Relaxed structures: Rh2InSn

In Rh2InSn, every Rh atom was replaced by Ru, Ir or Pt. Each began in the structure of Rh2InSn, and the atoms and the lattice relaxed within its symmetry.

Rh2InSn (P4/mmm), relaxed in PBEsol (our DFT code):
{"group": "P4/mmm", "cell": {"a": 4.348, "c": 3.482}, "sites": [["In", "1a", 0, 0, 0], ["Rh", "2e", 0, 0.5, 0.5], ["Sn", "1c", 0.5, 0.5, 0]]}

Rh2InSn (P4/mmm), relaxed in LDA (VASP):
{"group": "P4/mmm", "cell": {"a": 4.314, "c": 3.466}, "sites": [["In", "1a", 0, 0, 0], ["Rh", "2e", 0, 0.5, 0.5], ["Sn", "1c", 0.5, 0.5, 0]]}

Rh2InSn (P4/mmm), relaxed in BEEF-vdW (VASP):
{"group": "P4/mmm", "cell": {"a": 4.458, "c": 3.522}, "sites": [["In", "1a", 0, 0, 0], ["Rh", "2e", 0, 0.5, 0.5], ["Sn", "1c", 0.5, 0.5, 0]]}

Rh2InSn (P4/mmm), relaxed in LAK (VASP):
{"group": "P4/mmm", "cell": {"a": 4.441, "c": 3.565}, "sites": [["In", "1a", 0, 0, 0], ["Rh", "2e", 0, 0.5, 0.5], ["Sn", "1c", 0.5, 0.5, 0]]}

Rh2InSn (P4/mmm), relaxed in HSE06 (our DFT code):
{"group": "P4/mmm", "cell": {"a": 4.338, "c": 3.503}, "sites": [["In", "1a", 0, 0, 0], ["Rh", "2e", 0, 0.5, 0.5], ["Sn", "1c", 0.5, 0.5, 0]]}

Ru2InSn (P4/mmm), relaxed in PBEsol (our DFT code):
{"group": "P4/mmm", "cell": {"a": 4.502, "c": 3.186}, "sites": [["In", "1a", 0, 0, 0], ["Ru", "2e", 0, 0.5, 0.5], ["Sn", "1c", 0.5, 0.5, 0]]}

Ru2InSn (P4/mmm), relaxed in LDA (VASP):
{"group": "P4/mmm", "cell": {"a": 4.475, "c": 3.166}, "sites": [["In", "1a", 0, 0, 0], ["Ru", "2e", 0, 0.5, 0.5], ["Sn", "1c", 0.5, 0.5, 0]]}

Ru2InSn (P4/mmm), relaxed in BEEF-vdW (VASP):
{"group": "P4/mmm", "cell": {"a": 4.581, "c": 3.241}, "sites": [["In", "1a", 0, 0, 0], ["Ru", "2e", 0, 0.5, 0.5], ["Sn", "1c", 0.5, 0.5, 0]]}

Ru2InSn (P4/mmm), relaxed in LAK (VASP):
{"group": "P4/mmm", "cell": {"a": 4.588, "c": 3.246}, "sites": [["In", "1a", 0, 0, 0], ["Ru", "2e", 0, 0.5, 0.5], ["Sn", "1c", 0.5, 0.5, 0]]}

Ru2InSn (P4/mmm), relaxed in HSE06 (our DFT code):
{"group": "P4/mmm", "cell": {"a": 4.503, "c": 3.181}, "sites": [["In", "1a", 0, 0, 0], ["Ru", "2e", 0, 0.5, 0.5], ["Sn", "1c", 0.5, 0.5, 0]]}

Ir2InSn (P4/mmm), relaxed in PBEsol (our DFT code):
{"group": "P4/mmm", "cell": {"a": 4.291, "c": 3.637}, "sites": [["In", "1a", 0, 0, 0], ["Ir", "2e", 0, 0.5, 0.5], ["Sn", "1c", 0.5, 0.5, 0]]}

Ir2InSn (P4/mmm), relaxed in LDA (VASP):
{"group": "P4/mmm", "cell": {"a": 4.272, "c": 3.617}, "sites": [["In", "1a", 0, 0, 0], ["Ir", "2e", 0, 0.5, 0.5], ["Sn", "1c", 0.5, 0.5, 0]]}

Ir2InSn (P4/mmm), relaxed in BEEF-vdW (VASP):
{"group": "P4/mmm", "cell": {"a": 4.376, "c": 3.687}, "sites": [["In", "1a", 0, 0, 0], ["Ir", "2e", 0, 0.5, 0.5], ["Sn", "1c", 0.5, 0.5, 0]]}

Ir2InSn (P4/mmm), relaxed in LAK (VASP):
{"group": "P4/mmm", "cell": {"a": 4.354, "c": 3.687}, "sites": [["In", "1a", 0, 0, 0], ["Ir", "2e", 0, 0.5, 0.5], ["Sn", "1c", 0.5, 0.5, 0]]}

Ir2InSn (P4/mmm), relaxed in HSE06 (our DFT code):
{"group": "P4/mmm", "cell": {"a": 4.293, "c": 3.631}, "sites": [["In", "1a", 0, 0, 0], ["Ir", "2e", 0, 0.5, 0.5], ["Sn", "1c", 0.5, 0.5, 0]]}

Pt2InSn (P4/mmm), relaxed in PBEsol (our DFT code):
{"group": "P4/mmm", "cell": {"a": 4.635, "c": 3.326}, "sites": [["In", "1a", 0, 0, 0], ["Pt", "2e", 0, 0.5, 0.5], ["Sn", "1c", 0.5, 0.5, 0]]}

Pt2InSn (P4/mmm), relaxed in LDA (VASP):
{"group": "P4/mmm", "cell": {"a": 4.605, "c": 3.308}, "sites": [["In", "1a", 0, 0, 0], ["Pt", "2e", 0, 0.5, 0.5], ["Sn", "1c", 0.5, 0.5, 0]]}

Pt2InSn (P4/mmm), relaxed in BEEF-vdW (VASP):
{"group": "P4/mmm", "cell": {"a": 4.749, "c": 3.391}, "sites": [["In", "1a", 0, 0, 0], ["Pt", "2e", 0, 0.5, 0.5], ["Sn", "1c", 0.5, 0.5, 0]]}

Pt2InSn (P4/mmm), relaxed in LAK (VASP):
{"group": "P4/mmm", "cell": {"a": 4.727, "c": 3.411}, "sites": [["In", "1a", 0, 0, 0], ["Pt", "2e", 0, 0.5, 0.5], ["Sn", "1c", 0.5, 0.5, 0]]}

Pt2InSn (P4/mmm), relaxed in HSE06 (our DFT code):
{"group": "P4/mmm", "cell": {"a": 4.634, "c": 3.362}, "sites": [["In", "1a", 0, 0, 0], ["Pt", "2e", 0, 0.5, 0.5], ["Sn", "1c", 0.5, 0.5, 0]]}

Pt2InSn (P4/mmm), held on the lattice of Rh2InSn, relaxed in r2SCAN (our DFT code):
{"group": "P4/mmm", "cell": {"a": 4.365, "c": 3.498}, "sites": [["In", "1a", 0, 0, 0], ["Pt", "2e", 0, 0.5, 0.5], ["Sn", "1c", 0.5, 0.5, 0]]}

Pt2InSn (P4/mmm), held on the lattice of Rh2InSn, relaxed in PBEsol (our DFT code):
{"group": "P4/mmm", "cell": {"a": 4.348, "c": 3.482}, "sites": [["In", "1a", 0, 0, 0], ["Pt", "2e", 0, 0.5, 0.5], ["Sn", "1c", 0.5, 0.5, 0]]}

Pt2InSn (P4/mmm), held on the lattice of Rh2InSn, relaxed in LDA (VASP):
{"group": "P4/mmm", "cell": {"a": 4.314, "c": 3.466}, "sites": [["In", "1a", 0, 0, 0], ["Pt", "2e", 0, 0.5, 0.5], ["Sn", "1c", 0.5, 0.5, 0]]}

Pt2InSn (P4/mmm), held on the lattice of Rh2InSn, relaxed in BEEF-vdW (VASP):
{"group": "P4/mmm", "cell": {"a": 4.458, "c": 3.522}, "sites": [["In", "1a", 0, 0, 0], ["Pt", "2e", 0, 0.5, 0.5], ["Sn", "1c", 0.5, 0.5, 0]]}

Pt2InSn (P4/mmm), held on the lattice of Rh2InSn, relaxed in LAK (VASP):
{"group": "P4/mmm", "cell": {"a": 4.441, "c": 3.565}, "sites": [["In", "1a", 0, 0, 0], ["Pt", "2e", 0, 0.5, 0.5], ["Sn", "1c", 0.5, 0.5, 0]]}

Pt2InSn (P4/mmm), held on the lattice of Rh2InSn, relaxed in HSE06 (our DFT code):
{"group": "P4/mmm", "cell": {"a": 4.338, "c": 3.503}, "sites": [["In", "1a", 0, 0, 0], ["Pt", "2e", 0, 0.5, 0.5], ["Sn", "1c", 0.5, 0.5, 0]]}
